Relaxed structures: Nb4Pd

In Nb4Pd, every Pd atom was replaced by Ni, Cu, Pt or Au. Each began in the structure of Nb4Pd, and the atoms and the lattice relaxed within its symmetry.

Nb4Pd (C2/m), relaxed in PBEsol (our DFT code):
{"group": "C2/m", "cell": {"a": 13.326, "b": 4.645, "c": 2.739, "beta": 96.88}, "sites": [["Nb", "4i", 0.0982, 0.5, 0.4231], ["Nb", "4i", 0.2031, 0, 0.8134], ["Pd", "2a", 0, 0, 0]]}

Nb4Pd (C2/m), relaxed in mBEEF (VASP):
{"group": "C2/m", "cell": {"a": 13.347, "b": 4.653, "c": 2.737, "beta": 96.85}, "sites": [["Nb", "4i", 0.0981, 0.5, 0.422], ["Nb", "4i", 0.2035, 0, 0.8137], ["Pd", "2a", 0, 0, 0]]}

Nb4Pd (C2/m), relaxed in HSE06 (our DFT code):
{"group": "C2/m", "cell": {"a": 13.261, "b": 4.76, "c": 2.732, "beta": 96.81}, "sites": [["Nb", "4i", 0.0991, 0.5, 0.4205], ["Nb", "4i", 0.2041, 0, 0.8126], ["Pd", "2a", 0, 0, 0]]}

Nb4Ni (C2/m), relaxed in HSE06 (our DFT code):
{"group": "C2/m", "cell": {"a": 13.026, "b": 4.715, "c": 2.692, "beta": 97.29}, "sites": [["Nb", "4i", 0.0973, 0.5, 0.4044], ["Nb", "4i", 0.1996, 0, 0.8119], ["Ni", "2a", 0, 0, 0]]}

Nb4Cu (C2/m), relaxed in PBEsol (our DFT code):
{"group": "C2/m", "cell": {"a": 13.41, "b": 4.646, "c": 2.664, "beta": 97.32}, "sites": [["Cu", "2a", 0, 0, 0], ["Nb", "4i", 0.0973, 0.5, 0.4032], ["Nb", "4i", 0.2002, 0, 0.8149]]}

Nb4Cu (C2/m), relaxed in HSE06 (our DFT code):
{"group": "C2/m", "cell": {"a": 13.363, "b": 4.784, "c": 2.669, "beta": 97.04}, "sites": [["Cu", "2a", 0, 0, 0], ["Nb", "4i", 0.099, 0.5, 0.3989], ["Nb", "4i", 0.2022, 0, 0.8162]]}

Nb4Pt (C2/m), relaxed in HSE06 (our DFT code):
{"group": "C2/m", "cell": {"a": 13.339, "b": 4.67, "c": 2.757, "beta": 96.89}, "sites": [["Nb", "4i", 0.0979, 0.5, 0.4259], ["Nb", "4i", 0.2037, 0, 0.8103], ["Pt", "2a", 0, 0, 0]]}

Nb4Au (C2/m), relaxed in mBEEF (VASP):
{"group": "C2/m", "cell": {"a": 13.543, "b": 4.735, "c": 2.713, "beta": 96.25}, "sites": [["Au", "2a", 0, 0, 0], ["Nb", "4i", 0.0998, 0.5, 0.4304], ["Nb", "4i", 0.2056, 0, 0.8163]]}

Nb4Au (C2/m), relaxed in HSE06 (our DFT code):
{"group": "C2/m", "cell": {"a": 13.542, "b": 4.823, "c": 2.717, "beta": 96.31}, "sites": [["Au", "2a", 0, 0, 0], ["Nb", "4i", 0.1004, 0.5, 0.4292], ["Nb", "4i", 0.2068, 0, 0.8139]]}

Nb4Ni (C2/m), held on the lattice of Nb4Pd, relaxed in r2SCAN (our DFT code):
{"group": "C2/m", "cell": {"a": 13.405, "b": 4.707, "c": 2.757, "beta": 96.83}, "sites": [["Nb", "4i", 0.0963, 0.5, 0.4059], ["Nb", "4i", 0.2001, 0, 0.8129], ["Ni", "2a", 0, 0, 0]]}

Nb4Ni (C2/m), held on the lattice of Nb4Pd, relaxed in PBEsol (our DFT code):
{"group": "C2/m", "cell": {"a": 13.326, "b": 4.645, "c": 2.739, "beta": 96.88}, "sites": [["Nb", "4i", 0.0962, 0.5, 0.4071], ["Nb", "4i", 0.1999, 0, 0.8132], ["Ni", "2a", 0, 0, 0]]}

Nb4Ni (C2/m), held on the lattice of Nb4Pd, relaxed in HSE06 (our DFT code):
{"group": "C2/m", "cell": {"a": 13.259, "b": 4.76, "c": 2.733, "beta": 96.81}, "sites": [["Nb", "4i", 0.0976, 0.5, 0.4045], ["Nb", "4i", 0.2008, 0, 0.8141], ["Ni", "2a", 0, 0, 0]]}
